Computed properties of Ta2NS (Amm2)

This crystal was built from Ta2CS (Amm2; itself made from TaN by substitution) by replacing C by N.

We optimised the atoms and lattice with plane-wave PBEsol in VASP, keeping the symmetry. For comparison we relaxed it with the machine-learned potential PET-OMat-S.

Computing times, on virtual CPUs of a shared server
Method | k-points | One run
PBEsol (VASP) | 5×6×6 | 3.4 min on 2 CPUs
PET-OMat-S | n/a | under 1 s on 1 CPU
One run is the wall time to compute the 12-atom cell from scratch, at fixed geometry with those k-points, plus any analysis of its bands, orbitals and charges, which differs between methods.

A machine-learned potential finds that this structure, once disturbed, distorts and gains at least 16 meV per atom. The density of states is a broadened average over interpolated bands, and can be 20% or more from the value at the Fermi level itself. The formation energy's elemental references include the S8 molecule.

data_Ta2NS
_symmetry_space_group_name_H-M 'Amm2'
_symmetry_Int_Tables_number 38
_cell_length_a 5.935
_cell_length_b 9.159
_cell_length_c 6.076
_cell_angle_alpha 90
_cell_angle_beta 90
_cell_angle_gamma 90
loop_
_atom_site_label
_atom_site_fract_x
_atom_site_fract_y
_atom_site_fract_z
N1 0 0 0.44
N2 0.5 0.2995 0.281
S1 0 0.336 0.3208
S2 0.5 0 0.3094
Ta1 0 0 0.1144
Ta2 0.2582 0.3268 0.0049
Ta3 0.5 0 0.9131

Property | Method and value
Formation energy (eV/atom) | PBEsol gives −0.693, PET-OMat-S gives −0.617
Volume per atom (Å³) | PBEsol gives 13.76, PET-OMat-S gives 14.19
Density of states within 0.4 eV of E_F (states/eV per atom) | PBEsol gives 0.44

It has no band gap in PBEsol, and the states at the Fermi level are mainly Ta d.

At 0 K, PET-OMat-S finds it unstable, with imaginary vibration at the zone centre (down to 36i cm⁻¹).